Crystal record: W3MoS7Te (Cm)

The starting structure is that of WS2 (R3m), with 1/8 of the S replaced by Te and 1/4 of the W replaced by Mo in one ordered arrangement.

How was it computed?
Structure relaxed by r2SCAN+D3(BJ) in the program VASP. Also run on that structure: the hybrid PBE0@PBE (GPAW).

Computing times, on virtual CPUs of a shared server
Method | k-points | One run
r2SCAN+D3(BJ) (VASP) | 8×8×3 | not given
r2SCAN+D3(BJ) (GPAW) | 8×8×3 | 12 min on 8 CPUs
GLLB-SC (GPAW) | 8×8×3 | 3.5 min on 8 CPUs
PBE0@PBE (GPAW) | 5×5×2 | 12 min on 8 CPUs
One run is the wall time to compute the 12-atom cell from scratch, at fixed geometry with those k-points, plus any analysis of its bands, orbitals and charges, which differs between methods.

The PBE0@PBE k-mesh misses a band edge, which was reached by a step of 0.10 eV along the r2SCAN+D3(BJ) bands. Spin-orbit coupling is left out of the properties listed below, though the crystal holds Te and W. The formation energy's elemental references include the S8 molecule. In r2SCAN+D3(BJ), the conduction edge lies off the points of symmetry and was only roughly located, which at times puts the electron mass 10% or more off.

What does the calculation predict?
Property | Method and value
Band gap (eV) | r2SCAN+D3(BJ) gives 1.04, PBE0@PBE gives 2.05
Formation energy (eV/atom) | r2SCAN+D3(BJ) gives −0.872
Volume per atom (Å³) | r2SCAN+D3(BJ) gives 19.06
Harmonic-mean electron mass (m_e) | r2SCAN+D3(BJ) gives 0.585

In r2SCAN+D3(BJ) the gap is indirect; the valence edge is mainly W d, S p and Mo d; the conduction edge is mainly W d and Mo d. The machine-learned potential PET-OMAD-S+D3(BJ) disagrees on the volume per atom, giving 17.38 Å³.

What is known of its stability?
At 0 K, the machine-learned potential PET-OMAD-S+D3(BJ) finds it unstable against strain.

Where are the atoms?
data_W3MoS7Te
_symmetry_space_group_name_H-M 'Cm'
_symmetry_Int_Tables_number 8
_cell_length_a 12.916
_cell_length_b 3.218
_cell_length_c 11.094
_cell_angle_alpha 90
_cell_angle_beta 97.34
_cell_angle_gamma 90
loop_
_atom_site_label
_atom_site_fract_x
_atom_site_fract_y
_atom_site_fract_z
S1 0.8861 0 0.8153
S2 0.6186 0 0.5933
S3 0.3756 0 0.5645
S4 0.1164 0 0.3512
S5 0.8736 0 0.3154
S6 0.619 0 0.108
S7 0.3776 0 0.0655
Mo1 0.4954 0 0.252
Te1 0.1525 0 0.8565
W1 0.5017 0 0.7447
W2 0.9956 0 0.4974
W3 0.0003 0 0.0049